Relaxed structures: Zn7S6Te

In Zn7S6Te, one S atom in 12 (site 5 of 6) was replaced by P or Cl. All runs used one cell of 28 atoms, in which the atoms and the lattice relaxed.

Zn7S6Te (P1), relaxed in r2SCAN:
28
Lattice="-0.0001 -7.7821 0 8.4334 -1.9455 0.0115 -3.5389 3.891 8.8258" pbc="T T T"
S 4.392 -7.782 0.941
S 4.392 -3.891 0.941
Zn 3.109 -5.837 1.323
Zn 3.109 -1.945 1.323
S 7.581 -5.836 2.101
S 7.581 -1.945 2.101
Zn 6.278 -7.782 2.319
Zn 6.279 -3.891 2.319
S 2.1 -5.837 3.454
S 2.1 -1.945 3.454
Zn 0.813 -3.891 3.751
Zn 0.813 0 3.751
Te 5.347 -3.891 4.735
Te 5.347 0 4.735
Zn 3.725 -5.837 5.119
Zn 3.725 -1.946 5.119
S 0.113 -3.891 6.013
S 0.113 0 6.013
Zn -1.14 -1.945 6.434
Zn -1.139 1.946 6.434
S 3.089 -5.837 7.357
S 3.089 -1.946 7.357
Zn 1.802 -3.891 7.626
Zn 1.802 0 7.626
S -2.146 -1.946 8.539
S -2.146 1.946 8.539
Zn -3.456 -3.891 8.767
Zn -3.456 0 8.767

Zn7S6Te (started in P1), relaxed in PBEsol (doubtful: it relaxed to a cell whose proportions differ from the given one's by over 8%):
{"group": "Cm", "cell": {"a": 16.764, "b": 3.865, "c": 9.447, "beta": 111.8}, "sites": [["S", "2a", 0.0758, 0.5, 0.9674], ["S", "2a", 0.1495, 0, 0.6807], ["S", "2a", 0.2064, 0.5, 0.3909], ["S", "2a", 0.2825, 0, 0.1059], ["S", "2a", 0.358, 0.5, 0.8329], ["S", "2a", 0.499, 0.5, 0.2367], ["Te", "2a", 0.4294, 0, 0.5353], ["Zn", "2a", 0.0037, 0, 0.9932], ["Zn", "2a", 0.0855, 0.5, 0.7289], ["Zn", "2a", 0.1371, 0, 0.4246], ["Zn", "2a", 0.2158, 0.5, 0.1496], ["Zn", "2a", 0.288, 0, 0.8632], ["Zn", "2a", 0.3422, 0.5, 0.5793], ["Zn", "2a", 0.427, 0, 0.2613]]}

Zn7S6Te (started in P1), relaxed in r2SCAN+SOC:
{"group": "Cm", "cell": {"a": 16.867, "b": 3.891, "c": 9.509, "beta": 111.77}, "sites": [["S", "2a", 0.0758, 0.5, 0.9673], ["S", "2a", 0.1496, 0, 0.6809], ["S", "2a", 0.2066, 0.5, 0.3908], ["S", "2a", 0.2827, 0, 0.1059], ["S", "2a", 0.3579, 0.5, 0.8327], ["S", "2a", 0.4992, 0.5, 0.2368], ["Te", "2a", 0.4294, 0, 0.5353], ["Zn", "2a", 0.0036, 0, 0.9934], ["Zn", "2a", 0.0854, 0.5, 0.7288], ["Zn", "2a", 0.1374, 0, 0.4247], ["Zn", "2a", 0.2157, 0.5, 0.1493], ["Zn", "2a", 0.288, 0, 0.8633], ["Zn", "2a", 0.3424, 0.5, 0.5792], ["Zn", "2a", 0.4272, 0, 0.2617]]}

Zn7S6Te (started in P1), relaxed in HSE06:
{"group": "Cm", "cell": {"a": 16.989, "b": 3.913, "c": 9.571, "beta": 111.82}, "sites": [["S", "2a", 0.0756, 0.5, 0.9674], ["S", "2a", 0.1493, 0, 0.681], ["S", "2a", 0.2067, 0.5, 0.3908], ["S", "2a", 0.2828, 0, 0.1059], ["S", "2a", 0.3577, 0.5, 0.8323], ["S", "2a", 0.4992, 0.5, 0.2372], ["Te", "2a", 0.4294, 0, 0.5353], ["Zn", "2a", 0.0034, 0, 0.9937], ["Zn", "2a", 0.0851, 0.5, 0.7287], ["Zn", "2a", 0.1375, 0, 0.4248], ["Zn", "2a", 0.2157, 0.5, 0.1491], ["Zn", "2a", 0.2878, 0, 0.863], ["Zn", "2a", 0.3426, 0.5, 0.579], ["Zn", "2a", 0.4272, 0, 0.262]]}

P substituting for S (site 5 of 6) in Zn7S6Te (P1), 1 in 12, relaxed in r2SCAN:
28
Lattice="0.0005 -7.6052 -0.0003 8.5932 -1.902 -0.0218 -3.6411 3.8032 8.874" pbc="T T T"
P 4.496 -7.605 0.924
S 4.476 -3.802 0.925
Zn 3.176 -5.761 1.304
Zn 3.179 -1.846 1.311
S -0.853 -3.795 2.104
S -0.84 -0.007 2.112
Zn 6.375 -7.61 2.205
Zn 6.389 -3.8 2.248
S 2.128 -5.692 3.459
S 2.137 -1.913 3.464
Zn 0.789 -3.798 3.772
Zn 0.816 -0.004 3.775
Te 5.467 -3.802 4.716
Te 5.494 0 4.718
Zn 3.706 -5.721 5.131
Zn 3.712 -1.884 5.134
S 0.09 -3.803 6.021
S 0.094 0.001 6.045
Zn -1.174 -1.908 6.515
Zn -1.176 1.909 6.525
S 3.128 -1.897 7.348
S 3.142 -5.708 7.353
Zn 1.759 -3.806 7.7
Zn 1.792 0.004 7.665
S -2.235 -1.888 8.583
S -2.227 1.888 8.593
Zn -3.561 -3.806 8.819
Zn -3.588 0.003 8.812

P substituting for S (site 5 of 6) in Zn7S6Te (P1), 1 in 12, relaxed in PBEsol (doubtful: it relaxed to a cell whose proportions differ from the given one's by over 8%):
28
Lattice="0.0005 -7.5464 -0.0002 8.5445 -1.8873 -0.0235 -3.6224 3.7737 8.8148" pbc="T T T"
P 4.468 -7.547 0.916
S 4.447 -3.773 0.917
Zn 3.153 -5.712 1.298
Zn 3.157 -1.837 1.306
S -0.849 -3.766 2.089
S -0.836 -0.007 2.097
Zn 6.341 -7.551 2.189
Zn 6.349 -3.77 2.23
S 2.114 -5.648 3.433
S 2.125 -1.899 3.438
Zn 0.779 -3.769 3.748
Zn 0.809 -0.005 3.751
Te 5.439 -3.773 4.683
Te 5.469 0 4.681
Zn 3.685 -5.679 5.094
Zn 3.691 -1.867 5.098
S 0.089 -3.774 5.98
S 0.092 0.001 6.002
Zn -1.17 -1.893 6.473
Zn -1.172 1.895 6.483
S 3.126 -5.663 7.306
S 3.109 -1.883 7.3
Zn 1.75 -3.777 7.642
Zn 1.779 0.004 7.613
S -2.222 -1.872 8.528
S -2.214 1.873 8.539
Zn -3.542 -3.777 8.76
Zn -3.572 0.004 8.751

P substituting for S (site 5 of 6) in Zn7S6Te (P1), 1 in 12, relaxed in r2SCAN+SOC:
28
Lattice="0.0005 -7.6126 -0.0001 8.5859 -1.9038 -0.0202 -3.6364 3.8067 8.8719" pbc="T T T"
P 4.491 -7.613 0.926
S 4.472 -3.806 0.925
Zn 3.174 -5.766 1.304
Zn 3.177 -1.849 1.311
S -0.852 -3.799 2.104
S -0.839 -0.007 2.112
Zn 6.37 -7.617 2.207
Zn 6.385 -3.804 2.248
S 2.127 -5.698 3.459
S 2.136 -1.915 3.463
Zn 0.789 -3.802 3.771
Zn 0.816 -0.004 3.775
Te 5.462 -3.806 4.717
Te 5.488 0 4.72
Zn 3.706 -5.726 5.13
Zn 3.711 -1.886 5.133
S 0.091 -3.806 6.02
S 0.094 0.001 6.044
Zn -1.172 -1.91 6.513
Zn -1.173 1.911 6.524
S 3.126 -1.899 7.348
S 3.141 -5.714 7.352
Zn 1.759 -3.81 7.7
Zn 1.793 0.004 7.664
S -2.232 -1.89 8.581
S -2.225 1.89 8.592
Zn -3.556 -3.809 8.817
Zn -3.583 0.003 8.81

P substituting for S (site 5 of 6) in Zn7S6Te (P1), 1 in 12, relaxed in HSE06:
28
Lattice="0.0007 -7.6651 0.0021 8.657 -1.9172 -0.0236 -3.6706 3.8305 8.9164" pbc="T T T"
P 4.521 -7.667 0.944
S 4.512 -3.833 0.929
Zn 3.211 -5.8 1.305
Zn 3.215 -1.868 1.311
S -0.86 -3.824 2.119
S -0.847 -0.01 2.122
Zn 6.433 -7.671 2.207
Zn 6.437 -3.832 2.252
S 2.138 -5.738 3.478
S 2.148 -1.93 3.48
Zn 0.797 -3.829 3.795
Zn 0.823 -0.006 3.79
Te 5.509 -3.834 4.737
Te 5.527 0 4.737
Zn 3.721 -5.761 5.155
Zn 3.727 -1.904 5.157
S 0.083 -3.835 6.06
S 0.087 -0.003 6.072
Zn -1.185 -1.924 6.552
Zn -1.183 1.92 6.556
S 3.162 -5.756 7.39
S 3.149 -1.913 7.385
Zn 1.777 -3.836 7.744
Zn 1.802 0.001 7.7
S -2.258 -1.905 8.625
S -2.25 1.9 8.628
Zn -3.585 -3.839 8.864
Zn -3.612 0.002 8.857

Cl substituting for S (site 5 of 6) in Zn7S6Te (P1), 1 in 12, relaxed in r2SCAN:
28
Lattice="-0.003 -7.8622 0.0001 8.5294 -1.9623 -0.0074 -3.5979 3.9296 8.8738" pbc="T T T"
Cl 4.513 -7.862 0.904
S 4.454 -3.931 0.932
Zn 3.043 -2.097 1.342
Zn 3.033 -5.754 1.359
S -0.84 -3.903 2.103
S -0.846 -0.03 2.108
Zn 6.34 -3.933 2.337
Zn 6.533 -7.855 2.403
S 2.088 -5.89 3.5
S 2.11 -1.971 3.491
Zn 0.802 -3.917 3.816
Zn 0.824 -0.012 3.785
Te 5.392 0.003 4.718
Te 5.393 -3.933 4.755
Zn 3.771 -5.896 5.118
Zn 3.78 -1.964 5.116
S 0.067 0 6.043
S 0.053 -3.933 6.078
Zn -1.177 -1.954 6.49
Zn -1.186 1.954 6.472
S 3.114 -5.921 7.366
S 3.093 -1.942 7.351
Zn 1.909 -3.937 7.463
Zn 1.777 0.005 7.631
S -2.223 -1.963 8.589
S -2.216 1.96 8.576
Zn -3.519 -3.936 8.82
Zn -3.541 0.003 8.791

Cl substituting for S (site 5 of 6) in Zn7S6Te (P1), 1 in 12, relaxed in PBEsol (doubtful: it relaxed to a cell whose proportions differ from the given one's by over 8%):
28
Lattice="-0.0073 -7.8035 0.0023 8.4724 -1.9429 -0.0053 -3.5706 3.8958 8.8132" pbc="T T T"
Cl 4.457 -7.8 0.912
S 4.424 -3.9 0.928
Zn 3.027 -2.074 1.336
Zn 3.012 -5.709 1.353
S -0.836 -3.874 2.087
S -0.842 -0.032 2.091
Zn 6.298 -3.9 2.322
Zn 6.475 -7.791 2.383
S 2.071 -5.847 3.478
S 2.095 -1.956 3.47
Zn 0.794 -3.888 3.787
Zn 0.815 -0.011 3.757
Te 5.359 -3.905 4.726
Te 5.359 0.004 4.69
Zn 3.738 -5.851 5.09
Zn 3.752 -1.949 5.087
S 0.054 -3.906 6.033
S 0.07 -0.002 5.999
Zn -1.166 -1.941 6.445
Zn -1.173 1.938 6.426
S 3.094 -5.881 7.325
S 3.079 -1.927 7.31
Zn 1.895 -3.907 7.421
Zn 1.767 0.003 7.581
S -2.205 -1.954 8.53
S -2.195 1.941 8.516
Zn -3.509 -0.001 8.732
Zn -3.493 -3.911 8.76

Cl substituting for S (site 5 of 6) in Zn7S6Te (P1), 1 in 12, relaxed in r2SCAN+SOC:
28
Lattice="-0.0037 -7.8615 0 8.5299 -1.9614 -0.0075 -3.598 3.929 8.8756" pbc="T T T"
Cl 4.511 -7.858 0.907
S 4.454 -3.93 0.932
Zn 3.041 -2.099 1.343
Zn 3.035 -5.757 1.359
S -0.841 -3.902 2.103
S -0.846 -0.029 2.109
Zn 6.341 -3.931 2.337
Zn 6.532 -7.852 2.404
S 2.088 -5.889 3.5
S 2.11 -1.971 3.492
Zn 0.802 -3.917 3.816
Zn 0.824 -0.011 3.786
Te 5.392 0.003 4.72
Te 5.393 -3.933 4.755
Zn 3.769 -5.896 5.12
Zn 3.78 -1.963 5.117
S 0.067 0 6.044
S 0.052 -3.932 6.079
Zn -1.178 -1.953 6.491
Zn -1.185 1.954 6.473
S 3.114 -5.921 7.368
S 3.094 -1.941 7.352
Zn 1.91 -3.936 7.46
Zn 1.776 0.005 7.633
S -2.223 -1.962 8.591
S -2.216 1.96 8.577
Zn -3.519 -3.934 8.822
Zn -3.541 0.003 8.793

Cl substituting for S (site 5 of 6) in Zn7S6Te (P1), 1 in 12, relaxed in HSE06:
28
Lattice="-0.0006 -7.9036 -0.0016 8.5969 -1.9753 -0.0126 -3.6322 3.9534 8.9364" pbc="T T T"
Cl 4.578 -7.904 0.899
S 4.487 -3.953 0.934
Zn 3.062 -2.111 1.348
Zn 3.059 -5.792 1.363
S -0.848 -3.922 2.122
S -0.854 -0.027 2.128
Zn 6.583 -7.897 2.418
Zn 6.383 -3.955 2.351
S 2.107 -5.918 3.521
S 2.129 -1.982 3.514
Zn 0.811 -3.937 3.844
Zn 0.832 -0.01 3.811
Te 5.437 0.003 4.748
Te 5.436 -3.955 4.783
Zn 3.805 -5.929 5.145
Zn 3.815 -1.974 5.144
S 0.047 -3.951 6.118
S 0.061 0.003 6.085
Zn -1.195 -1.961 6.537
Zn -1.204 1.965 6.52
S 3.14 -5.953 7.405
S 3.113 -1.951 7.39
Zn 1.921 -3.959 7.503
Zn 1.782 0.006 7.681
S -2.251 -1.967 8.648
S -2.246 1.973 8.637
Zn -3.554 -3.951 8.886
Zn -3.582 0.006 8.854
